Relaxed structures: HfSn2PtSe8

In a sheet of HfSn2PtSe8, one Sn atom in 6 (site 2 of 2) was replaced by Ga or Sb. All runs used one cell of 36 atoms, in which the atoms and the in-plane lattice relaxed.

A sheet of HfSn2PtSe8, relaxed in r2SCAN:
36
Lattice="12.8991 0 0 0 11.3609 0 0 0 16.4276" pbc="T T F"
Se 5.366 1.893 6.607
Se 11.968 1.893 6.601
Se 5.366 5.68 6.607
Se 11.968 5.68 6.601
Se 5.366 9.467 6.607
Se 11.968 9.467 6.601
Se 1.954 0 6.664
Se 8.705 0 6.65
Se 1.954 3.787 6.664
Se 8.705 3.787 6.65
Se 1.954 7.574 6.664
Se 8.705 7.574 6.65
Pt 12.81 0 8.112
Pt 12.81 3.787 8.112
Pt 12.81 7.574 8.112
Sn 6.495 0 8.219
Sn 3.192 1.893 8.164
Hf 9.886 1.893 8.171
Sn 6.495 3.787 8.219
Sn 3.192 5.68 8.164
Hf 9.886 5.68 8.171
Sn 6.495 7.574 8.219
Sn 3.192 9.467 8.164
Hf 9.886 9.467 8.171
Se 0.832 1.893 9.498
Se 0.832 5.68 9.498
Se 0.832 9.467 9.498
Se 4.23 0 9.777
Se 10.815 0 9.777
Se 7.592 1.893 9.75
Se 4.23 3.787 9.777
Se 10.815 3.787 9.777
Se 7.592 5.68 9.75
Se 4.23 7.574 9.777
Se 10.815 7.574 9.777
Se 7.592 9.467 9.75

A sheet of HfSn2PtSe8, relaxed in PBEsol:
36
Lattice="12.6444 0 0 0 11.2656 0 0 0 16.4276" pbc="T T F"
Se 11.735 1.878 6.54
Se 11.735 5.633 6.54
Se 11.735 9.388 6.54
Se 1.878 0 6.645
Se 5.266 1.878 6.586
Se 1.878 3.755 6.645
Se 5.266 5.633 6.586
Se 1.878 7.51 6.645
Se 5.266 9.388 6.586
Se 8.583 0 6.673
Se 8.583 3.755 6.673
Se 8.583 7.51 6.673
Pt 12.486 0 8.1
Sn 3.122 1.878 8.15
Pt 12.486 3.755 8.1
Sn 3.122 5.633 8.15
Pt 12.486 7.51 8.1
Sn 3.122 9.388 8.15
Sn 6.392 0 8.219
Hf 9.772 1.878 8.198
Sn 6.392 3.755 8.219
Hf 9.772 5.633 8.198
Sn 6.392 7.51 8.219
Hf 9.772 9.388 8.198
Se 0.763 1.878 9.485
Se 0.763 5.633 9.485
Se 0.763 9.388 9.485
Se 4.131 0 9.784
Se 7.475 1.878 9.76
Se 4.131 3.755 9.784
Se 7.475 5.633 9.76
Se 4.131 7.51 9.784
Se 7.475 9.388 9.76
Se 10.585 0 9.851
Se 10.585 3.755 9.851
Se 10.585 7.51 9.851

A sheet of HfSn2PtSe8, relaxed in r2SCAN+D3(BJ)-ATM:
36
Lattice="12.8298 0 0 0 11.3194 0 0 0 16.4276" pbc="T T F"
Se 5.338 1.887 6.603
Se 11.902 1.887 6.589
Se 5.338 5.66 6.603
Se 11.902 5.66 6.589
Se 5.338 9.433 6.603
Se 11.902 9.433 6.589
Se 1.942 0 6.658
Se 8.663 0 6.652
Se 1.942 3.773 6.658
Se 8.663 3.773 6.652
Se 1.942 7.546 6.658
Se 8.663 7.546 6.652
Pt 12.733 0 8.11
Pt 12.733 3.773 8.11
Pt 12.733 7.546 8.11
Sn 6.463 0 8.22
Sn 3.174 1.887 8.161
Hf 9.843 1.887 8.176
Sn 6.463 3.773 8.22
Sn 3.174 5.66 8.161
Hf 9.843 5.66 8.176
Sn 6.463 7.546 8.22
Sn 3.174 9.433 8.161
Hf 9.843 9.433 8.176
Se 0.826 1.887 9.499
Se 0.826 5.66 9.499
Se 0.826 9.433 9.499
Se 4.204 0 9.778
Se 10.755 0 9.791
Se 7.553 1.887 9.754
Se 4.204 3.773 9.778
Se 10.755 3.773 9.791
Se 7.553 5.66 9.754
Se 4.204 7.546 9.778
Se 10.755 7.546 9.791
Se 7.553 9.433 9.754

Ga substituting for Sn (site 2 of 2) in a sheet of HfSn2PtSe8, 1 in 6, relaxed in r2SCAN:
36
Lattice="13.0096 0 0 0 11.2021 0 0 0 16.4276" pbc="T T F"
Se 8.847 0 6.4
Se 8.724 3.773 6.538
Se 8.724 7.429 6.538
Se 12.109 1.894 6.623
Se 5.37 5.601 6.643
Se 12.136 5.601 6.567
Se 12.109 9.308 6.623
Se 2.008 0 6.73
Se 5.427 1.75 6.742
Se 2.03 3.736 6.732
Se 2.03 7.466 6.732
Se 5.427 9.452 6.742
Hf 9.819 1.806 7.951
Hf 9.819 9.396 7.951
Pt 12.945 0 8.121
Pt 12.967 3.744 8.126
Hf 10.018 5.601 8.082
Pt 12.967 7.458 8.126
Sn 6.53 3.7 8.209
Sn 6.53 7.502 8.209
Sn 3.236 1.86 8.271
Sn 3.239 5.601 8.278
Sn 3.236 9.343 8.271
Ga 6.284 0 8.472
Se 0.831 1.872 9.544
Se 0.831 9.33 9.544
Se 10.863 0 9.631
Se 0.862 5.601 9.57
Se 7.678 1.777 9.668
Se 10.889 3.679 9.654
Se 7.728 5.601 9.687
Se 10.889 7.523 9.654
Se 7.678 9.425 9.668
Se 4.247 0 9.935
Se 4.328 3.734 9.867
Se 4.328 7.469 9.867

Ga substituting for Sn (site 2 of 2) in a sheet of HfSn2PtSe8, 1 in 6, relaxed in PBEsol:
36
Lattice="12.6489 0 0 0 11.1018 0 0 0 16.4276" pbc="T T F"
Se 11.735 1.856 6.533
Se 11.755 5.551 6.522
Se 11.735 9.246 6.533
Se 5.276 1.782 6.607
Se 8.576 3.711 6.631
Se 5.242 5.551 6.588
Se 8.576 7.39 6.631
Se 5.276 9.32 6.607
Se 1.879 0 6.66
Se 8.498 0 6.669
Se 1.897 3.694 6.682
Se 1.897 7.408 6.682
Pt 12.49 0 8.106
Pt 12.496 3.701 8.115
Pt 12.496 7.401 8.115
Ga 6.336 0 8.178
Sn 3.159 1.825 8.195
Hf 9.729 1.823 8.154
Sn 6.372 3.656 8.185
Sn 3.133 5.551 8.205
Hf 9.8 5.551 8.182
Sn 6.372 7.446 8.185
Sn 3.159 9.277 8.195
Hf 9.729 9.279 8.154
Se 0.776 1.847 9.513
Se 0.767 5.551 9.53
Se 0.776 9.255 9.513
Se 7.459 1.762 9.702
Se 7.508 5.551 9.722
Se 7.459 9.34 9.702
Se 4.229 0 9.793
Se 10.583 0 9.843
Se 4.17 3.699 9.828
Se 10.573 3.677 9.841
Se 4.17 7.403 9.828
Se 10.573 7.425 9.841

Ga substituting for Sn (site 2 of 2) in a sheet of HfSn2PtSe8, 1 in 6, relaxed in r2SCAN+D3(BJ)-ATM:
36
Lattice="12.9309 0 0 0 11.1592 0 0 0 16.4276" pbc="T T F"
Se 8.766 0 6.436
Se 8.68 3.758 6.547
Se 8.68 7.401 6.547
Se 12.031 1.885 6.608
Se 5.339 5.58 6.635
Se 12.058 5.58 6.555
Se 12.031 9.274 6.608
Se 1.993 0 6.719
Se 5.397 1.747 6.728
Se 2.014 3.721 6.723
Se 2.014 7.438 6.723
Se 5.397 9.413 6.728
Hf 9.775 1.801 7.972
Hf 9.775 9.359 7.972
Pt 12.858 0 8.117
Pt 12.878 3.729 8.123
Hf 9.969 5.58 8.096
Pt 12.878 7.43 8.123
Sn 6.494 3.686 8.206
Sn 6.494 7.473 8.206
Sn 3.219 1.851 8.262
Sn 3.219 5.58 8.27
Sn 3.219 9.308 8.262
Ga 6.268 0 8.448
Se 0.826 1.864 9.541
Se 0.826 9.295 9.541
Se 0.853 5.58 9.568
Se 10.798 0 9.655
Se 7.627 1.773 9.679
Se 10.821 3.665 9.677
Se 7.681 5.58 9.693
Se 10.821 7.495 9.677
Se 7.627 9.386 9.679
Se 4.228 0 9.921
Se 4.298 3.72 9.863
Se 4.298 7.44 9.863

Sb substituting for Sn (site 2 of 2) in a sheet of HfSn2PtSe8, 1 in 6, relaxed in r2SCAN:
36
Lattice="12.9315 0 0 0 11.3732 0 0 0 16.4276" pbc="T T F"
Se 11.996 1.895 6.622
Se 5.347 1.962 6.571
Se 5.371 5.687 6.587
Se 11.992 5.687 6.609
Se 5.347 9.411 6.571
Se 11.996 9.478 6.622
Se 1.954 0 6.665
Se 8.757 0 6.656
Se 1.952 3.793 6.661
Se 8.732 3.789 6.656
Se 1.952 7.58 6.661
Se 8.732 7.584 6.656
Pt 12.85 0 8.122
Pt 12.848 3.793 8.117
Pt 12.848 7.58 8.117
Sb 6.505 0 8.208
Sn 3.194 1.903 8.157
Hf 9.907 1.895 8.193
Sn 6.508 3.797 8.2
Sn 3.201 5.687 8.155
Hf 9.914 5.687 8.178
Sn 6.508 7.576 8.2
Sn 3.194 9.47 8.157
Hf 9.907 9.478 8.193
Se 0.842 1.9 9.501
Se 0.849 5.687 9.497
Se 0.842 9.473 9.501
Se 7.606 5.687 9.743
Se 4.198 0 9.789
Se 10.855 0 9.788
Se 7.626 1.917 9.76
Se 4.251 3.794 9.766
Se 10.855 3.797 9.782
Se 4.251 7.58 9.766
Se 10.855 7.576 9.782
Se 7.626 9.456 9.76

Sb substituting for Sn (site 2 of 2) in a sheet of HfSn2PtSe8, 1 in 6, relaxed in PBEsol:
36
Lattice="12.6792 0 0 0 11.2769 0 0 0 16.4276" pbc="T T F"
Se 5.25 1.956 6.548
Se 5.25 9.32 6.548
Se 1.879 0 6.645
Se 11.766 1.878 6.563
Se 1.877 3.76 6.643
Se 5.274 5.638 6.568
Se 11.759 5.638 6.551
Se 1.877 7.516 6.643
Se 11.766 9.399 6.563
Se 8.635 0 6.677
Se 8.613 3.758 6.68
Se 8.613 7.519 6.68
Pt 12.532 0 8.112
Sn 3.127 1.886 8.143
Pt 12.528 3.761 8.106
Sn 3.133 5.638 8.14
Pt 12.528 7.516 8.106
Sn 3.127 9.391 8.143
Sb 6.396 0 8.198
Hf 9.792 1.877 8.219
Sn 6.405 3.764 8.204
Hf 9.796 5.638 8.207
Sn 6.405 7.512 8.204
Hf 9.792 9.4 8.219
Se 0.776 1.884 9.488
Se 0.781 5.638 9.483
Se 0.776 9.392 9.488
Se 4.096 0 9.797
Se 7.505 1.892 9.764
Se 4.154 3.763 9.773
Se 7.491 5.638 9.755
Se 4.154 7.514 9.773
Se 7.505 9.385 9.764
Se 10.631 0 9.862
Se 10.629 3.765 9.857
Se 10.629 7.512 9.857

Sb substituting for Sn (site 2 of 2) in a sheet of HfSn2PtSe8, 1 in 6, relaxed in r2SCAN+D3(BJ)-ATM:
36
Lattice="12.8618 0 0 0 11.3315 0 0 0 16.4276" pbc="T T F"
Se 11.93 1.888 6.61
Se 5.318 1.956 6.566
Se 5.345 5.666 6.584
Se 11.925 5.666 6.597
Se 5.318 9.376 6.566
Se 11.93 9.443 6.61
Se 1.942 0 6.659
Se 8.714 0 6.659
Se 1.941 3.779 6.656
Se 8.689 3.774 6.658
Se 1.941 7.552 6.656
Se 8.689 7.557 6.658
Pt 12.772 0 8.12
Pt 12.771 3.78 8.115
Pt 12.771 7.552 8.115
Sb 6.472 0 8.21
Sn 3.178 1.895 8.154
Hf 9.864 1.888 8.198
Sn 6.475 3.782 8.201
Sn 3.184 5.666 8.151
Hf 9.867 5.666 8.182
Sn 6.475 7.549 8.201
Sn 3.178 9.436 8.154
Hf 9.864 9.444 8.198
Se 0.836 1.893 9.501
Se 0.843 5.666 9.498
Se 0.836 9.438 9.501
Se 7.566 5.666 9.746
Se 4.168 0 9.792
Se 10.795 0 9.802
Se 7.586 1.911 9.764
Se 4.225 3.78 9.766
Se 10.795 3.784 9.795
Se 10.795 7.547 9.795
Se 4.225 7.551 9.766
Se 7.586 9.42 9.764
